Relaxed structures: GaAlSbBi

In GaAlSbBi, every Sb atom was replaced by N or P. Each began in the structure of GaAlSbBi, and the atoms and the lattice relaxed within its symmetry.

GaAlNBi (Pmm2), relaxed in PBE (VASP):
{"group": "Pmm2", "cell": {"a": 3.312, "b": 3.933, "c": 6.187}, "sites": [["Al", "1a", 0, 0, 0.8956], ["Bi", "1b", 0, 0.5, 0.231], ["Ga", "1d", 0.5, 0.5, 0.6244], ["N", "1c", 0.5, 0, 0.7491]]}
